Relaxed structures: InN

Biaxial strain was applied to InN in the (0001) plane. Positive strain is tensile. The atoms and the rest of the lattice relaxed, so that the only stress is the imposed one.

InN (P63mc), relaxed in SCAN (VASP):
{"group": "P6_3mc", "cell": {"a": 3.539, "c": 5.725}, "sites": [["In", "2b", "1/3", "2/3", 0.4861], ["N", "2b", "1/3", "2/3", 0.8639]]}

InN (P63mc), +0.75% biaxial strain in the (0001) plane, relaxed in r2SCAN (VASP):
{"group": "P6_3mc", "cell": {"a": 3.578, "c": 5.694}, "sites": [["In", "2b", "1/3", "2/3", 0.4838], ["N", "2b", "1/3", "2/3", 0.8662]]}

InN (P63mc), +0.75% biaxial strain in the (0001) plane, relaxed in SCAN (VASP):
{"group": "P6_3mc", "cell": {"a": 3.565, "c": 5.692}, "sites": [["In", "2b", "1/3", "2/3", 0.4845], ["N", "2b", "1/3", "2/3", 0.8655]]}

InN (P63mc), +0.75% biaxial strain in the (0001) plane, relaxed in LDA (CP2K):
{"group": "P6_3mc", "cell": {"a": 3.544, "c": 5.665}, "sites": [["In", "2b", "1/3", "2/3", 0.4845], ["N", "2b", "1/3", "2/3", 0.8655]]}

InN (P63mc), +1.5% biaxial strain in the (0001) plane, relaxed in r2SCAN (VASP):
{"group": "P6_3mc", "cell": {"a": 3.604, "c": 5.659}, "sites": [["In", "2b", "1/3", "2/3", 0.4824], ["N", "2b", "1/3", "2/3", 0.8676]]}

InN (P63mc), +1.5% biaxial strain in the (0001) plane, relaxed in SCAN (VASP):
{"group": "P6_3mc", "cell": {"a": 3.592, "c": 5.659}, "sites": [["In", "2b", "1/3", "2/3", 0.4829], ["N", "2b", "1/3", "2/3", 0.8671]]}

InN (P63mc), +1.5% biaxial strain in the (0001) plane, relaxed in LDA (CP2K):
{"group": "P6_3mc", "cell": {"a": 3.571, "c": 5.63}, "sites": [["In", "2b", "1/3", "2/3", 0.4831], ["N", "2b", "1/3", "2/3", 0.8669]]}

InN (P63mc), +2.25% biaxial strain in the (0001) plane, relaxed in r2SCAN (VASP):
{"group": "P6_3mc", "cell": {"a": 3.631, "c": 5.624}, "sites": [["In", "2b", "1/3", "2/3", 0.4809], ["N", "2b", "1/3", "2/3", 0.8691]]}

InN (P63mc), +2.25% biaxial strain in the (0001) plane, relaxed in PBEsol (VASP):
{"group": "P6_3mc", "cell": {"a": 3.618, "c": 5.611}, "sites": [["In", "2b", "1/3", "2/3", 0.4811], ["N", "2b", "1/3", "2/3", 0.8689]]}

InN (P63mc), +2.25% biaxial strain in the (0001) plane, relaxed in WC (GPAW):
{"group": "P6_3mc", "cell": {"a": 3.612, "c": 5.604}, "sites": [["In", "2b", "1/3", "2/3", 0.4811], ["N", "2b", "1/3", "2/3", 0.8689]]}

InN (P63mc), +2.25% biaxial strain in the (0001) plane, relaxed in SCAN (VASP):
{"group": "P6_3mc", "cell": {"a": 3.618, "c": 5.627}, "sites": [["In", "2b", "1/3", "2/3", 0.4814], ["N", "2b", "1/3", "2/3", 0.8686]]}

InN (P63mc), +2.25% biaxial strain in the (0001) plane, relaxed in LDA (CP2K):
{"group": "P6_3mc", "cell": {"a": 3.597, "c": 5.596}, "sites": [["In", "2b", "1/3", "2/3", 0.4816], ["N", "2b", "1/3", "2/3", 0.8684]]}

InN (P63mc), +2.25% biaxial strain in the (0001) plane, other dimensions held, relaxed in r2SCAN (VASP):
{"group": "P6_3mc", "cell": {"a": 3.631, "c": 5.728}, "sites": [["In", "2b", "1/3", "2/3", 0.4831], ["N", "2b", "1/3", "2/3", 0.8669]]}

InN (P63mc), +2.25% biaxial strain in the (0001) plane, other dimensions held, relaxed in PBEsol (VASP):
{"group": "P6_3mc", "cell": {"a": 3.618, "c": 5.716}, "sites": [["In", "2b", "1/3", "2/3", 0.4833], ["N", "2b", "1/3", "2/3", 0.8667]]}

InN (P63mc), +2.25% biaxial strain in the (0001) plane, other dimensions held, relaxed in SCAN (VASP):
{"group": "P6_3mc", "cell": {"a": 3.618, "c": 5.726}, "sites": [["In", "2b", "1/3", "2/3", 0.4835], ["N", "2b", "1/3", "2/3", 0.8665]]}

InN (P63mc), +2.25% biaxial strain in the (0001) plane, other dimensions held, relaxed in LDA (CP2K):
{"group": "P6_3mc", "cell": {"a": 3.597, "c": 5.699}, "sites": [["In", "2b", "1/3", "2/3", 0.4838], ["N", "2b", "1/3", "2/3", 0.8662]]}
